Relaxed structures: SnGe2SeTe2

In SnGe2SeTe2, one Ge atom in 8 (next to 6 Te) was replaced by In or Sb. All runs used one cell of 24 atoms, in which the atoms and the lattice relaxed.

In substituting for Ge (next to 6 Te) in SnGe2SeTe2 (P3m1), 1 in 8, relaxed in LDA (GPAW):
{"group": "P3m1", "cell": {"a": 8.305, "c": 10.327}, "sites": [["Ge", "1b", "1/3", "2/3", 0.3322], ["Ge", "3d", 0.0015, 0.5007, 0.6765], ["Ge", "3d", 0.3356, 0.1678, 0.3418], ["In", "1a", 0, 0, 0.666], ["Se", "1a", 0, 0, 0.1711], ["Se", "3d", 0.0027, 0.5014, 0.1728], ["Sn", "1c", "2/3", "1/3", 0.0282], ["Sn", "3d", 0.1653, 0.3305, 0.0277], ["Te", "1b", "1/3", "2/3", 0.8197], ["Te", "1c", "2/3", "1/3", 0.487], ["Te", "3d", 0.1695, 0.3389, 0.4834], ["Te", "3d", 0.3433, 0.1716, 0.8243]]}

Sb substituting for Ge (next to 6 Te) in SnGe2SeTe2 (P3m1), 1 in 8, relaxed in LDA (GPAW):
{"group": "P3m1", "cell": {"a": 8.295, "c": 10.452}, "sites": [["Ge", "1b", "1/3", "2/3", 0.3327], ["Ge", "3d", 0.0044, 0.5022, 0.6731], ["Ge", "3d", 0.337, 0.1685, 0.3417], ["Sb", "1a", 0, 0, 0.6712], ["Se", "1a", 0, 0, 0.1727], ["Se", "3d", 0.0021, 0.501, 0.1734], ["Sn", "1c", "2/3", "1/3", 0.0345], ["Sn", "3d", 0.1655, 0.331, 0.0304], ["Te", "1b", "1/3", "2/3", 0.8174], ["Te", "1c", "2/3", "1/3", 0.486], ["Te", "3d", 0.1693, 0.3385, 0.4824], ["Te", "3d", 0.3458, 0.1729, 0.8221]]}
